Relaxed structures: Mo3TlTe3

Films of Mo3TlTe3 were cut with (0001) or (10-10) faces. Each has the bulk's composition, and bare surfaces. The in-plane lattice was held at the bulk's, and all atoms relaxed.

Mo3TlTe3 (P63/m), relaxed in PBE (GPAW):
{"group": "P6_3/m", "cell": {"a": 9.718, "c": 4.606}, "sites": [["Mo", "6h", 0.0259, 0.1691, 0.75], ["Te", "6h", 0.0555, 0.3601, 0.25], ["Tl", "2d", "1/3", "2/3", 0.75]]}

The (0001) surface of Mo3TlTe3 (P63/m), 9.2 Å film, relaxed in PBE (GPAW):
28
Lattice="9.7187 0 0 -4.8594 8.4166 0 0 0 19.9139" pbc="T T F"
Te 6.557 0.466 6.392
Te 1.984 2.505 6.392
Te 6.036 5.446 6.392
Mo -0.54 1.299 6.559
Mo 4.004 7.3 6.559
Mo -3.464 8.234 6.559
Tl 0 5.611 6.651
Tl 4.859 2.806 8.338
Mo 8.164 0.276 8.812
Mo 1.016 1.208 8.812
Te -1.115 3.05 8.817
Te 2.776 5.926 8.817
Mo 5.398 6.932 8.812
Te -1.661 7.858 8.817
Te 6.52 0.559 11.097
Mo -0.538 1.484 11.101
Te 2.084 2.491 11.097
Te 5.975 5.367 11.097
Mo 3.843 7.208 11.101
Mo -3.305 8.141 11.101
Tl 0 5.611 11.576
Tl 4.859 2.806 13.263
Mo 8.324 0.182 13.355
Mo 0.855 1.117 13.355
Mo 5.399 7.117 13.355
Te -1.177 2.971 13.522
Te 2.875 5.912 13.522
Te -1.698 7.95 13.522

The (10-10) surface of Mo3TlTe3 (P63/m), 8.4 Å film, relaxed in PBE (GPAW):
14
Lattice="9.7187 0 0 0 4.6056 0 0 0 19.0796" pbc="T T F"
Te 6.1 3.454 6.538
Te 2.873 1.151 6.948
Tl 0.026 3.454 7.051
Mo 5.448 1.151 8.12
Mo 3.927 3.454 8.322
Te 8.11 1.151 9.091
Mo 6.382 3.454 9.34
Mo 3.337 1.151 9.739
Te 1.609 3.454 9.988
Mo 5.792 1.151 10.758
Mo 4.271 3.454 10.96
Tl 9.693 1.151 12.029
Te 6.845 3.454 12.132
Te 3.618 1.151 12.541
